Relaxed structures: In3Te4

Sheets with different numbers of (0001) layers were taken from layered In3Te4, stacked as in the bulk. Each sheet stands free in vacuum, and its atoms and in-plane lattice relaxed.

A sheet of In3Te4 (R-3m), 2 layers, relaxed in PBE+D3(BJ) (VASP):
14
Lattice="4.2707 0 0 -2.1353 3.6985 0 0 0 36.8186" pbc="T T F"
Te 0 0 6.438
In 2.135 1.233 7.916
Te 0 2.466 9.971
In 0 0 11.72
Te 2.135 1.233 13.493
In 0 2.466 15.519
Te 0 0 17.015
Te 2.135 1.233 19.804
In 0 2.466 21.299
Te 0 0 23.326
In 2.135 1.233 25.098
Te 0 2.466 26.847
In 0 0 28.902
Te 2.135 1.233 30.381
